Relaxed structures: HfZrZn4

In HfZrZn4, one Zn atom in 16 was replaced by Al or Ga. All runs used one cell of 24 atoms, in which the atoms and the lattice relaxed.

HfZrZn4 (F-43m), relaxed in r2SCAN+SOC:
{"group": "F-43m", "cell": {"a": 7.309}, "sites": [["Hf", "4a", 0, 0, 0], ["Zn", "16e", 0.1251, 0.1251, 0.6251], ["Zr", "4c", 0.25, 0.25, 0.25]]}

HfZrZn4 (F-43m), relaxed in HSE06:
{"group": "F-43m", "cell": {"a": 7.382}, "sites": [["Hf", "4a", 0, 0, 0], ["Zn", "16e", 0.125, 0.125, 0.625], ["Zr", "4c", 0.25, 0.25, 0.25]]}

Al substituting for Zn in HfZrZn4 (F-43m), 1 in 16, relaxed in r2SCAN:
{"group": "R3m", "cell": {"a": 10.347, "c": 12.701}, "sites": [["Al", "3a", 0, 0, 0.3749], ["Hf", "3a", 0, 0, 0.0003], ["Hf", "9b", 0.0011, 0.5005, 0.0002], ["Zn", "9b", 0.0001, 0.5, 0.3749], ["Zn", "9b", 0.0837, 0.1673, 0.5433], ["Zn", "9b", 0.1673, 0.0836, 0.2069], ["Zn", "18c", 0.0838, 0.4171, 0.5417], ["Zr", "3a", 0, 0, 0.7498], ["Zr", "9b", 0.1668, 0.3337, 0.0831]]}

Al substituting for Zn in HfZrZn4 (F-43m), 1 in 16, relaxed in PBEsol:
{"group": "R3m", "cell": {"a": 10.269, "c": 12.612}, "sites": [["Al", "3a", 0, 0, 0.3749], ["Hf", "3a", 0, 0, 0.0002], ["Hf", "9b", 0.001, 0.5005, 0.0003], ["Zn", "9b", 0, 0.5, 0.375], ["Zn", "9b", 0.0837, 0.1673, 0.5434], ["Zn", "9b", 0.1673, 0.0836, 0.2067], ["Zn", "18c", 0.0838, 0.4171, 0.5417], ["Zr", "3a", 0, 0, 0.7497], ["Zr", "9b", 0.1669, 0.3338, 0.083]]}

Al substituting for Zn in HfZrZn4 (F-43m), 1 in 16, relaxed in r2SCAN+SOC:
{"group": "R3m", "cell": {"a": 10.338, "c": 12.699}, "sites": [["Al", "3a", 0, 0, 0.3749], ["Hf", "3a", 0, 0, 0], ["Hf", "9b", 0.0011, 0.5006, 0.0003], ["Zn", "9b", 0.0001, 0.5, 0.3749], ["Zn", "9b", 0.0837, 0.1673, 0.5432], ["Zn", "9b", 0.1672, 0.0836, 0.207], ["Zn", "18c", 0.0838, 0.417, 0.5417], ["Zr", "3a", 0, 0, 0.7497], ["Zr", "9b", 0.1668, 0.3336, 0.0831]]}

Al substituting for Zn in HfZrZn4 (F-43m), 1 in 16, relaxed in HSE06:
{"group": "R3m", "cell": {"a": 10.437, "c": 12.818}, "sites": [["Al", "3a", 0, 0, 0.3749], ["Hf", "3a", 0, 0, 0.0006], ["Hf", "9b", 0.0017, 0.5009, 0.0001], ["Zn", "9b", 0.0001, 0.5, 0.375], ["Zn", "9b", 0.0836, 0.1671, 0.5434], ["Zn", "9b", 0.1672, 0.0836, 0.2068], ["Zn", "18c", 0.0838, 0.4172, 0.5416], ["Zr", "3a", 0, 0, 0.7497], ["Zr", "9b", 0.1672, 0.3343, 0.083]]}

Ga substituting for Zn in HfZrZn4 (F-43m), 1 in 16, relaxed in r2SCAN:
{"group": "R3m", "cell": {"a": 10.329, "c": 12.721}, "sites": [["Ga", "3a", 0, 0, 0.3749], ["Hf", "3a", 0, 0, 0.0002], ["Hf", "9b", 0.0019, 0.501, 0], ["Zn", "9b", 0.0001, 0.5, 0.375], ["Zn", "9b", 0.0836, 0.1671, 0.5444], ["Zn", "9b", 0.1671, 0.0835, 0.2058], ["Zn", "18c", 0.0834, 0.4167, 0.5417], ["Zr", "3a", 0, 0, 0.75], ["Zr", "9b", 0.1673, 0.3346, 0.0832]]}

Ga substituting for Zn in HfZrZn4 (F-43m), 1 in 16, relaxed in PBEsol:
{"group": "R3m", "cell": {"a": 10.249, "c": 12.633}, "sites": [["Ga", "3a", 0, 0, 0.3749], ["Hf", "3a", 0, 0, 0.0003], ["Hf", "9b", 0.002, 0.501, 0.0001], ["Zn", "9b", 0, 0.5, 0.375], ["Zn", "9b", 0.0835, 0.1671, 0.5444], ["Zn", "9b", 0.167, 0.0835, 0.2057], ["Zn", "18c", 0.0835, 0.4168, 0.5417], ["Zr", "3a", 0, 0, 0.7498], ["Zr", "9b", 0.1674, 0.3348, 0.0831]]}

Ga substituting for Zn in HfZrZn4 (F-43m), 1 in 16, relaxed in r2SCAN+SOC:
{"group": "R3m", "cell": {"a": 10.319, "c": 12.721}, "sites": [["Ga", "3a", 0, 0, 0.3748], ["Hf", "3a", 0, 0, 0], ["Hf", "9b", 0.0019, 0.501, 0.0001], ["Zn", "9b", 0.0001, 0.5, 0.3749], ["Zn", "9b", 0.0835, 0.1671, 0.5443], ["Zn", "9b", 0.167, 0.0835, 0.2058], ["Zn", "18c", 0.0834, 0.4166, 0.5417], ["Zr", "3a", 0, 0, 0.75], ["Zr", "9b", 0.1673, 0.3346, 0.0832]]}

Ga substituting for Zn in HfZrZn4 (F-43m), 1 in 16, relaxed in HSE06:
{"group": "R3m", "cell": {"a": 10.422, "c": 12.834}, "sites": [["Ga", "3a", 0, 0, 0.3749], ["Hf", "3a", 0, 0, 0.0005], ["Hf", "9b", 0.0023, 0.5011, 0.9999], ["Zn", "9b", 0.0001, 0.5001, 0.375], ["Zn", "9b", 0.0834, 0.1669, 0.5444], ["Zn", "9b", 0.167, 0.0835, 0.2057], ["Zn", "18c", 0.0834, 0.4167, 0.5417], ["Zr", "3a", 0, 0, 0.75], ["Zr", "9b", 0.1674, 0.3349, 0.0832]]}
